Relaxed structures: Hf2Pt3Ni3

In Hf2Pt3Ni3, every Ni atom was replaced by Mn, Cu or Ru. Each began in the structure of Hf2Pt3Ni3, and the atoms and the lattice relaxed within its symmetry.

Hf2Pt3Ni3 (Pmmm), relaxed in PBEsol (Quantum ESPRESSO):
{"group": "Pmmm", "cell": {"a": 3.823, "b": 3.878, "c": 7.659}, "sites": [["Hf", "2q", 0, 0, 0.2439], ["Ni", "1b", 0.5, 0, 0], ["Ni", "2t", 0.5, 0.5, 0.2458], ["Pt", "1d", 0.5, 0, 0.5], ["Pt", "1e", 0, 0.5, 0], ["Pt", "1g", 0, 0.5, 0.5]]}

Hf2Pt3Mn3 (Pmmm), spin-polarized, relaxed in PBEsol (Quantum ESPRESSO):
{"group": "Pmmm", "cell": {"a": 3.925, "b": 3.94, "c": 7.82}, "sites": [["Hf", "2q", 0, 0, 0.2485], ["Mn", "1b", 0.5, 0, 0], ["Mn", "2t", 0.5, 0.5, 0.2497], ["Pt", "1d", 0.5, 0, 0.5], ["Pt", "1e", 0, 0.5, 0], ["Pt", "1g", 0, 0.5, 0.5]]}

Hf2Pt3Cu3 (Pmmm), relaxed in PBEsol (Quantum ESPRESSO):
{"group": "Pmmm", "cell": {"a": 3.942, "b": 3.976, "c": 7.631}, "sites": [["Cu", "1e", 0, 0.5, 0], ["Cu", "2t", 0.5, 0.5, 0.2475], ["Hf", "2q", 0, 0, 0.2489], ["Pt", "1b", 0.5, 0, 0], ["Pt", "1d", 0.5, 0, 0.5], ["Pt", "1g", 0, 0.5, 0.5]]}

Hf2Pt3Ru3 (Pmmm), relaxed in PBEsol (Quantum ESPRESSO):
{"group": "Pmmm", "cell": {"a": 3.909, "b": 3.91, "c": 7.944}, "sites": [["Hf", "2q", 0, 0, 0.2445], ["Pt", "1b", 0.5, 0, 0], ["Pt", "1d", 0.5, 0, 0.5], ["Pt", "1g", 0, 0.5, 0.5], ["Ru", "1e", 0, 0.5, 0], ["Ru", "2t", 0.5, 0.5, 0.2458]]}

Hf2Pt3Ru3 (Pmmm), held on the lattice of Hf2Pt3Ni3, relaxed in r2SCAN (VASP):
{"group": "Pmmm", "cell": {"a": 3.852, "b": 3.9, "c": 7.682}, "sites": [["Hf", "2q", 0, 0, 0.2441], ["Pt", "1d", 0.5, 0, 0.5], ["Pt", "1e", 0, 0.5, 0], ["Pt", "1g", 0, 0.5, 0.5], ["Ru", "1b", 0.5, 0, 0], ["Ru", "2t", 0.5, 0.5, 0.2466]]}

Hf2Pt3Ru3 (Pmmm), held on the lattice of Hf2Pt3Ni3, relaxed in PBEsol (Quantum ESPRESSO):
{"group": "Pmmm", "cell": {"a": 3.823, "b": 3.878, "c": 7.659}, "sites": [["Hf", "2q", 0, 0, 0.2444], ["Pt", "1d", 0.5, 0, 0.5], ["Pt", "1e", 0, 0.5, 0], ["Pt", "1g", 0, 0.5, 0.5], ["Ru", "1b", 0.5, 0, 0], ["Ru", "2t", 0.5, 0.5, 0.2466]]}
